Relaxed structures: Bi2O2S

Films of Bi2O2S with (101) faces were cut to different thicknesses. Each has the bulk's composition, and bare surfaces. The in-plane lattice was held at the bulk's, and all atoms relaxed.

The (101) surface of Bi2O2S (I4/mmm), 3.6 Å film, relaxed in PBEsol (Quantum ESPRESSO):
5
Lattice="3.8231 0 0 -1.9116 6.2586 0 0 0 15.6063" pbc="T T F"
O 1.912 4.178 6.806
Bi 0 5.501 6.978
S 0 1.167 7.803
Bi 1.912 3.092 8.628
O 0 4.415 8.8

The (101) surface of Bi2O2S (I4/mmm), 7.3 Å film, relaxed in PBEsol (Quantum ESPRESSO):
10
Lattice="3.8231 0 0 -1.9116 6.2586 0 0 0 19.2469" pbc="T T F"
O 1.912 4.406 6.75
Bi 0 5.741 6.759
S 0 1.182 7.909
Bi 1.912 3.431 8.694
O 0 4.743 8.673
Bi 1.912 0.07 10.553
O 1.912 5.016 10.574
S 0 2.319 11.338
Bi 1.912 4.019 12.488
O 0 5.353 12.497

The (101) surface of Bi2O2S (I4/mmm), 10.9 Å film, relaxed in PBEsol (Quantum ESPRESSO):
15
Lattice="3.8231 0 0 -1.9116 6.2586 0 0 0 22.8875" pbc="T T F"
O 1.912 4.59 6.684
Bi 0 5.919 6.66
S 0 1.341 7.853
O 0 4.912 8.569
Bi 1.912 3.673 8.663
Bi 1.912 0.352 10.366
O 1.912 5.224 10.477
S 0 2.334 11.444
O 0 5.703 12.41
Bi 1.912 4.316 12.522
Bi 1.912 0.995 14.225
O 1.912 6.015 14.319
S 0 3.327 15.035
O 1.912 0.078 16.204
Bi 1.912 5.007 16.227
